Trigonal W2MoPt from first principles

This crystal was built from W2MoCo (R-3m; itself made from Mo by substitution) by replacing Co by Pt.

Our DFT code relaxed the cell in r2SCAN, with our DFT code's soft PAW datasets, plane waves to 500 eV, Gaussian smearing of 0.1 eV. That geometry also served for the hybrid HSE06 (our DFT code). A copy was also relaxed with PBEsol (our DFT code) and the machine-learned potential MACE-MPA-0.

Computing times, on virtual CPUs of a shared AMD EPYC server
Method | k-points | One run
r2SCAN (our DFT code) | 15×15×15 | 2.2 min on 1 CPU
r2SCAN (VASP) | 15×15×15 | not given
PBEsol (our DFT code) | 15×15×15 | 79 s on 1 CPU
HSE06 (our DFT code) | 12×12×12 | 2 min on 12 CPUs
MACE-MPA-0 | n/a | under 1 s on 1 CPU
One run is the wall time to compute the 4-atom cell from scratch, at fixed geometry with those k-points, plus any analysis of its bands, orbitals and charges, which differs between methods.

A machine-learned potential finds that this structure, once disturbed, distorts and gains at least 203 meV per atom. The Fermi velocity is from interpolated bands, which at times puts it 10 to 20% too low. HSE06 tends to make a metal's bands too wide and its moments too large, so a GGA is often nearer to measurement. The density of states is a broadened average over interpolated bands, and can be 20% or more from the value at the Fermi level itself.

data_W2MoPt
_symmetry_space_group_name_H-M 'R-3m'
_symmetry_Int_Tables_number 166
_cell_length_a 2.764
_cell_length_b 2.764
_cell_length_c 28.626
_cell_angle_alpha 90
_cell_angle_beta 90
_cell_angle_gamma 120
loop_
_atom_site_label
_atom_site_fract_x
_atom_site_fract_y
_atom_site_fract_z
Pt1 0 0 0
Mo1 0 0 0.5
W1 0 0 0.2525

Property | r2SCAN | HSE06 | PBEsol | MACE-MPA-0
Formation energy (eV/atom) | 0.232 | n/a | 0.184 | 0.188
Volume per atom (Å³) | 15.79 | n/a | 15.54 | 15.96
Density of states at E_F (states/eV per atom) | 0.80 | 0.65 | 0.86 | n/a
Highest phonon at Γ (cm⁻¹) | n/a | n/a | 234 | 134
Mean Fermi velocity (10⁵ m/s) | 4.5 | 5.1 | 4.2 | n/a

It has no band gap in r2SCAN, and the states at the Fermi level are mainly W d and Mo d. It has none in HSE06 either.

At 0 K, PBEsol finds it unstable, with imaginary vibration at the zone centre (down to 45i cm⁻¹). In r2SCAN it is unstable against its elements.